Computed properties of TaVN2 (Pmma)

This crystal was derived from TaMoN2 (Pmma; itself made from MoN by substitution) by replacing Mo by V.

Method
Our DFT code relaxed the cell in PBEsol, with our DFT code's soft PAW datasets, plane waves to 420 eV, Gaussian smearing of 0.1 eV.

Computing times, on virtual CPUs of a shared AMD EPYC server
Method | k-points | One run
PBEsol (our DFT code) | 6×12×7 | 26 s on 1 CPU
r2SCAN (our DFT code) | 6×12×7 | 34 s on 1 CPU
mBEEF (VASP) | 6×12×7 | not given
HSE06 (our DFT code) | 5×10×6 | 58 s on 2 CPUs
HSE12+SOC (our DFT code) | 5×10×6 | 5.1 min on 8 CPUs
PBEsol+DMFT (w2dynamics) | 14×8×8 | not given
One run is the wall time to compute the 8-atom cell from scratch, at fixed geometry with those k-points, plus any analysis of its bands, orbitals and charges, which differs between methods. DMFT's k-points and times are for primitive cells, which can have fewer atoms, and one run covers its bands and all the iterations of its loop.

The resistivity is only the part that phonons cause in a perfect, ordered crystal, by the Boltzmann equation with harmonic phonons and no thermal expansion. In tests, half of 74 compounds measured 1.1 to 2 times r2SCAN's value, or 1.2 to 2.1 times PBEsol's, in part from their defects. A quarter measured more, carbides often several times as much, and a few about a third less than was computed. Spin-orbit coupling is left out, and can matter with Ta: in tests with Ta, W, Re, Ir and Pt, leaving it out put the resistivity 4 to 36% low. The mean over directions is the inverse of the mean conductivity, and is near a polycrystal's value.

Properties
Property | PBEsol
Formation energy (eV/atom) | −1.137
Volume per atom (Å³) | 9.59
Resistivity from phonons at 300 K (mean over directions), in μΩ cm | 22.8
Bulk modulus (GPa) | 340

It has no band gap in PBEsol, and the states at the Fermi level are mainly V d and Ta d. It has none in HSE06 or HSE12+SOC either. r2SCAN in our DFT code disagrees on the resistivity from phonons at 300 K (mean over directions), giving 30.4 μΩ cm. Dynamical mean-field theory (PBEsol+DMFT in w2dynamics; U = 5.8 eV and J = 0.64 eV on V d; a static U of 6 eV on N p) describes the paramagnet at 600 K. Such results depend on U and J, and some true Mott insulators stay metals. The paramagnet is a Fermi liquid. It has a mass enhancement of 1.3 and no large unscreened d moment.

Stability
At 0 K, PBEsol finds no imaginary vibration in a supercell of 240 atoms.

Structure
data_TaVN2
_symmetry_space_group_name_H-M 'Pmma'
_symmetry_Int_Tables_number 51
_cell_length_a 5.583
_cell_length_b 2.833
_cell_length_c 4.849
_cell_angle_alpha 90
_cell_angle_beta 90
_cell_angle_gamma 90
loop_
_atom_site_label
_atom_site_fract_x
_atom_site_fract_y
_atom_site_fract_z
N1 0.25 0.5 0.1777
N2 0.25 0 0.6571
V1 0 0.5 0.5
Ta1 0 0 0